Relaxed structures: In2GaSb3

In In2GaSb3, every Sb atom was replaced by P or As. Each began in the structure of In2GaSb3, and the atoms and the lattice relaxed within its symmetry.

In2GaSb3 (C2/m), relaxed in PBEsol (VASP):
{"group": "C2/m", "cell": {"a": 6.229, "b": 5.907, "c": 16.806, "beta": 90.81}, "sites": [["Ga", "4i", 0.1059, 0.5, 0.4203], ["In", "4i", 0.0589, 0, 0.7426], ["In", "4i", 0.1093, 0.5, 0.0882], ["Sb", "4i", 0.0469, 0.5, 0.7421], ["Sb", "4i", 0.11, 0, 0.0795], ["Sb", "4i", 0.131, 0, 0.4275]]}

In2GaSb3 (C2/m), relaxed in r2SCAN (GPAW) (doubtful: it relaxed to a cell whose proportions differ from the given one's by over 8%):
{"group": "C2/m", "cell": {"a": 6.08, "b": 5.908, "c": 18.197, "beta": 90.57}, "sites": [["Ga", "4i", 0.0952, 0.5, 0.4197], ["In", "4i", 0.0271, 0.5, 0.101], ["In", "4i", 0.0463, 0, 0.7267], ["Sb", "4i", 0.0236, 0, 0.0776], ["Sb", "4i", 0.0407, 0.5, 0.7381], ["Sb", "4i", 0.1182, 0, 0.4318]]}

In2GaAs3 (C2/m), relaxed in PBEsol (VASP):
{"group": "C2/m", "cell": {"a": 5.669, "b": 5.543, "c": 16.64, "beta": 90.84}, "sites": [["As", "4i", 0.0189, 0, 0.9258], ["As", "4i", 0.0488, 0.5, 0.262], ["As", "4i", 0.0948, 0, 0.5675], ["Ga", "4i", 0.0797, 0.5, 0.5805], ["In", "4i", 0.0205, 0.5, 0.9025], ["In", "4i", 0.0495, 0, 0.2666]]}

In2GaAs3 (C2/m), held on the lattice of In2GaSb3, relaxed in PBEsol (VASP):
{"group": "C2/m", "cell": {"a": 6.228, "b": 5.907, "c": 16.807, "beta": 90.81}, "sites": [["As", "4i", 0.0031, 0, 0.0735], ["As", "4i", 0.0431, 0, 0.4296], ["As", "4i", 0.0709, 0.5, 0.7373], ["Ga", "4i", 0.0467, 0.5, 0.5797], ["In", "4i", 0.0494, 0.5, 0.9051], ["In", "4i", 0.116, 0, 0.7328]]}
